Relaxed structures: HfZr2N3

In HfZr2N3, one Hf atom in 4 was replaced by Ti, Nb or Sn. All runs used one cell of 24 atoms, in which the atoms and the lattice relaxed.

Ti substituting for Hf in HfZr2N3 (P-3m1), 1 in 4, relaxed in PBE (VASP):
{"group": "P-3m1", "cell": {"a": 6.443, "c": 7.899}, "sites": [["Hf", "3e", 0, 0.5, 0], ["N", "1b", 0, 0, 0.5], ["N", "2d", "1/3", "2/3", 0.1596], ["N", "3f", 0, 0.5, 0.5], ["N", "6i", 0.1662, 0.3324, 0.8415], ["Ti", "1a", 0, 0, 0], ["Zr", "2d", "1/3", "2/3", 0.665], ["Zr", "6i", 0.1651, 0.3302, 0.3313]]}

Ti substituting for Hf in HfZr2N3 (P-3m1), 1 in 4, relaxed in r2SCAN (VASP):
{"group": "P-3m1", "cell": {"a": 6.424, "c": 7.882}, "sites": [["Hf", "3e", 0, 0.5, 0], ["N", "1b", 0, 0, 0.5], ["N", "2d", "1/3", "2/3", 0.1586], ["N", "3f", 0, 0.5, 0.5], ["N", "6i", 0.1668, 0.3336, 0.8423], ["Ti", "1a", 0, 0, 0], ["Zr", "2d", "1/3", "2/3", 0.6647], ["Zr", "6i", 0.1648, 0.3296, 0.3311]]}

Nb substituting for Hf in HfZr2N3 (P-3m1), 1 in 4, relaxed in PBE (VASP):
{"group": "P-3m1", "cell": {"a": 6.457, "c": 7.912}, "sites": [["Hf", "3e", 0, 0.5, 0], ["N", "1b", 0, 0, 0.5], ["N", "2d", "1/3", "2/3", 0.1601], ["N", "3f", 0, 0.5, 0.5], ["N", "6i", 0.1697, 0.3394, 0.8393], ["Nb", "1a", 0, 0, 0], ["Zr", "2d", "1/3", "2/3", 0.6636], ["Zr", "6i", 0.1643, 0.3286, 0.3307]]}

Nb substituting for Hf in HfZr2N3 (P-3m1), 1 in 4, relaxed in r2SCAN (VASP):
{"group": "P-3m1", "cell": {"a": 6.449, "c": 7.886}, "sites": [["Hf", "3e", 0, 0.5, 0], ["N", "1b", 0, 0, 0.5], ["N", "2d", "1/3", "2/3", 0.1593], ["N", "3f", 0, 0.5, 0.5], ["N", "6i", 0.1722, 0.3445, 0.8388], ["Nb", "1a", 0, 0, 0], ["Zr", "2d", "1/3", "2/3", 0.6622], ["Zr", "6i", 0.1633, 0.3267, 0.33]]}

Sn substituting for Hf in HfZr2N3 (P-3m1), 1 in 4, relaxed in PBE (VASP):
{"group": "P-3m1", "cell": {"a": 6.544, "c": 7.959}, "sites": [["Hf", "3e", 0, 0.5, 0], ["N", "1b", 0, 0, 0.5], ["N", "2d", "1/3", "2/3", 0.1572], ["N", "3f", 0, 0.5, 0.5], ["N", "6i", 0.1741, 0.3481, 0.8337], ["Sn", "1a", 0, 0, 0], ["Zr", "2d", "1/3", "2/3", 0.6543], ["Zr", "6i", 0.1696, 0.3393, 0.3361]]}

Sn substituting for Hf in HfZr2N3 (P-3m1), 1 in 4, relaxed in r2SCAN (VASP):
{"group": "P-3m1", "cell": {"a": 6.505, "c": 7.929}, "sites": [["Hf", "3e", 0, 0.5, 0], ["N", "1b", 0, 0, 0.5], ["N", "2d", "1/3", "2/3", 0.1554], ["N", "3f", 0, 0.5, 0.5], ["N", "6i", 0.1694, 0.3388, 0.8389], ["Sn", "1a", 0, 0, 0], ["Zr", "2d", "1/3", "2/3", 0.655], ["Zr", "6i", 0.1703, 0.3406, 0.3364]]}
